Computed properties of RuNiGaMg (Pmmm)

RuNiGaMg was modelled from RuNiGaAl (Pmmm) by replacing Al by Mg.

r2SCAN: meta-GGA DFT, gave the structure
HSE06: hybrid DFT, relaxed for itself

Computing times, on virtual CPUs of a shared AMD EPYC server
Method | k-points | One run
r2SCAN | 12×9×9 | 45 s on 1 CPU
r2SCAN+rVV10 | 12×9×9 | 26 s on 1 CPU
HSE06 | 10×7×7 | 58 s on 2 CPUs
One run is the wall time to compute the 4-atom cell from scratch, at fixed geometry with those k-points, plus any analysis of its bands, orbitals and charges, which differs between methods.

The properties listed below are for a state with no moment on Ni. The plasma energy is the unscreened one, from the bands' slopes on the Fermi surface, which was sampled on a fine grid of its own, and not on the k-mesh. It is not the plasmon's energy, which is shifted by transitions between bands. Among metals that have been measured, Drude fits to optical data mostly come within 10% of such values for simple and noble metals. They are up to about 40% lower for transition metals and their compounds, and lower still for strongly correlated ones. The mean over directions is a root mean square. The resistivity is only the part that phonons cause in a perfect, ordered crystal, by the Boltzmann equation with harmonic phonons and no thermal expansion. In tests, half of 74 compounds measured 1.1 to 2 times r2SCAN's value, or 1.2 to 2.1 times PBEsol's, in part from their defects. A quarter measured more, carbides often several times as much, and a few about a third less than was computed. The mean over directions is the inverse of the mean conductivity, and is near a polycrystal's value. HSE06 tends to make a metal's bands too wide and its moments too large, so a GGA is often nearer to measurement.

Method | Formation energy (eV/atom) | Volume per atom (Å³) | Resistivity from phonons at 300 K (mean over directions), in μΩ cm | Drude plasma energy (mean over directions), in eV
r2SCAN | −0.275 | 13.33 | 9.40 | 4.92
HSE06 | −0.380 | 13.31 | n/a | n/a

It has no band gap in r2SCAN, and the states at the Fermi level are mainly Ru d and Ni d. It has none in HSE06 either.

At 0 K, r2SCAN finds no imaginary vibration in a supercell of 144 atoms.

The crystal is orthorhombic (Pmmm). Its primitive cell in extended XYZ format, in Å:
4
Lattice="3.161 0 0 0 4.1601 0 0 0 4.0535" pbc="T T T"
Mg 1.581 0 2.027
Ni 0 0 0
Ga 1.581 2.08 0
Ru 0 2.08 2.027